Relaxed structures: HfZrSe4

In HfZrSe4 at 6 GPa, every Zr atom was replaced by Ti, Nb or Sn. Each began in the structure of HfZrSe4, and the atoms and the lattice relaxed at 6 GPa within its symmetry.

HfZrSe4 (R-3m), at 6 GPa, relaxed in LAK (VASP):
{"group": "R-3m", "cell": {"a": 4.978, "c": 18.12}, "sites": [["Hf", "3a", 0, 0, 0], ["Se", "6c", 0, 0, 0.1449], ["Se", "6c", 0, 0, 0.3522], ["Zr", "3b", 0, 0, 0.5]]}

HfZrSe4 (R-3m), at 6 GPa, relaxed in rev-vdW-DF2 (CP2K):
{"group": "R-3m", "cell": {"a": 4.936, "c": 17.461}, "sites": [["Hf", "3a", 0, 0, 0], ["Se", "6c", 0, 0, 0.1501], ["Se", "6c", 0, 0, 0.3471], ["Zr", "3b", 0, 0, 0.5]]}

HfTiSe4 (R-3m), at 6 GPa, relaxed in r2SCAN (VASP):
{"group": "R-3m", "cell": {"a": 4.835, "c": 17.325}, "sites": [["Hf", "3a", 0, 0, 0], ["Se", "6c", 0, 0, 0.1526], ["Se", "6c", 0, 0, 0.3555], ["Ti", "3b", 0, 0, 0.5]]}

HfTiSe4 (R-3m), at 6 GPa, relaxed in PBEsol (VASP):
{"group": "R-3m", "cell": {"a": 4.782, "c": 16.959}, "sites": [["Hf", "3a", 0, 0, 0], ["Se", "6c", 0, 0, 0.1556], ["Se", "6c", 0, 0, 0.3527], ["Ti", "3b", 0, 0, 0.5]]}

HfTiSe4 (R-3m), at 6 GPa, relaxed in rev-vdW-DF2 (CP2K):
{"group": "R-3m", "cell": {"a": 4.846, "c": 17.151}, "sites": [["Hf", "3a", 0, 0, 0], ["Se", "6c", 0, 0, 0.1547], ["Se", "6c", 0, 0, 0.3534], ["Ti", "3b", 0, 0, 0.5]]}

HfNbSe4 (R-3m), at 6 GPa, relaxed in r2SCAN (VASP):
{"group": "R-3m", "cell": {"a": 4.843, "c": 17.256}, "sites": [["Hf", "3a", 0, 0, 0], ["Nb", "3b", 0, 0, 0.5], ["Se", "6c", 0, 0, 0.1539], ["Se", "6c", 0, 0, 0.3516]]}

HfNbSe4 (R-3m), at 6 GPa, relaxed in PBEsol (VASP):
{"group": "R-3m", "cell": {"a": 4.792, "c": 16.93}, "sites": [["Hf", "3a", 0, 0, 0], ["Nb", "3b", 0, 0, 0.5], ["Se", "6c", 0, 0, 0.1564], ["Se", "6c", 0, 0, 0.3488]]}

HfNbSe4 (R-3m), at 6 GPa, relaxed in rev-vdW-DF2 (CP2K):
{"group": "R-3m", "cell": {"a": 4.859, "c": 17.118}, "sites": [["Hf", "3a", 0, 0, 0], ["Nb", "3b", 0, 0, 0.5], ["Se", "6c", 0, 0, 0.1556], ["Se", "6c", 0, 0, 0.3492]]}

HfSnSe4 (R-3m), at 6 GPa, relaxed in r2SCAN (VASP):
{"group": "R-3m", "cell": {"a": 4.989, "c": 17.913}, "sites": [["Hf", "3a", 0, 0, 0], ["Se", "6c", 0, 0, 0.1439], ["Se", "6c", 0, 0, 0.3419], ["Sn", "3b", 0, 0, 0.5]]}

HfSnSe4 (R-3m), at 6 GPa, relaxed in PBEsol (VASP):
{"group": "R-3m", "cell": {"a": 4.951, "c": 17.545}, "sites": [["Hf", "3a", 0, 0, 0], ["Se", "6c", 0, 0, 0.147], ["Se", "6c", 0, 0, 0.339], ["Sn", "3b", 0, 0, 0.5]]}

HfSnSe4 (R-3m), at 6 GPa, relaxed in LAK (VASP):
{"group": "R-3m", "cell": {"a": 5.033, "c": 18.367}, "sites": [["Hf", "3a", 0, 0, 0], ["Se", "6c", 0, 0, 0.1412], ["Se", "6c", 0, 0, 0.3437], ["Sn", "3b", 0, 0, 0.5]]}

HfSnSe4 (R-3m), at 6 GPa, relaxed in rev-vdW-DF2 (CP2K):
{"group": "R-3m", "cell": {"a": 5.037, "c": 17.769}, "sites": [["Hf", "3a", 0, 0, 0], ["Se", "6c", 0, 0, 0.1459], ["Se", "6c", 0, 0, 0.3375], ["Sn", "3b", 0, 0, 0.5]]}
